Computed properties of ZnCdW2Se8 (P2)

ZnCdW2Se8 was built from ZnWO4 (P2/c) by replacing O by Se, then rearranging the Zn and W atoms into a pattern of space group Pnc2, then replacing 50% of the Zn by Cd in an ordered pattern.

How was it computed?
r2SCAN: meta-GGA DFT (VASP), gave the structure
PBEsol: plane-wave DFT (VASP), relaxed for itself
PET-OMat-S: machine-learned potential, relaxed for itself

Computing times, on virtual CPUs of a shared Intel Xeon server
Method | k-points | One run
r2SCAN (VASP) | 5×6×4 | 5 min on 8 CPUs
PBEsol (VASP) | 5×6×4 | 4.3 min on 2 CPUs
revTPSS (VASP) | 5×6×4 | 6.9 min on 4 CPUs
MS-PBEl (VASP) | 5×6×4 | 6 min on 6 CPUs
HSE06 (VASP) | 6×6×4 | 53 min on 16 CPUs
PET-OMat-S | n/a | under 1 s on 1 CPU
One run is the wall time to compute the 12-atom cell from scratch, at fixed geometry with those k-points, plus any analysis of its bands, orbitals and charges, which differs between methods. HSE06 (VASP) takes its exact exchange from every second k-point along each axis.

Optical values are for the mean permittivity over polarisations, from direct transitions, broadened by 0.1 eV or more, and lack excitons, local fields and phonons. They have a k-mesh of their own (8×8×6), which can leave them a few per cent off. Free electrons have Gaussian fillings of 0.2 eV here, and an assumed damping of 0.1 eV. In tests on known metals, the reflectance of orange or red light was typically 5 points off, but up to 30 in coloured ones such as copper and gold.

Where are the atoms?
data_ZnCdW2Se8
_symmetry_space_group_name_H-M 'P2'
_symmetry_Int_Tables_number 3
_cell_length_a 5.532
_cell_length_b 7.335
_cell_length_c 6.708
_cell_angle_alpha 90
_cell_angle_beta 91.07
_cell_angle_gamma 90
loop_
_atom_site_label
_atom_site_fract_x
_atom_site_fract_y
_atom_site_fract_z
Se1 0.7369 0.1128 0.1571
Se2 0.2727 0.8863 0.2896
Se3 0.2553 0.404 0.2952
Se4 0.7661 0.6152 0.171
Cd1 0 0.1436 0.5
W1 0 0.8643 0
Zn1 0.5 0.6413 0.5
W2 0.5 0.3705 0

What does the calculation predict?
Formation energy (eV/atom): r2SCAN gives −0.246, PBEsol gives −0.180, PET-OMat-S gives −0.167
Volume per atom (Å³): r2SCAN gives 22.68, PBEsol gives 21.76, PET-OMat-S gives 23.12
Reflectance at 589 nm (%): r2SCAN gives 52.4, PBEsol gives 50.5
Refractive index at 589 nm: r2SCAN gives 2.32, PBEsol gives 2.47

It has no band gap in r2SCAN, and the states at the Fermi level are mainly Se p and W d. It has none in HSE06 either.

What is known of its stability?
At 0 K, PET-OMat-S finds no imaginary vibration in a supercell of 48 atoms. Its r2SCAN energy of mixing from ZnWSe4 and CdWSe4 in the Pnc2 structure is +3 meV/atom.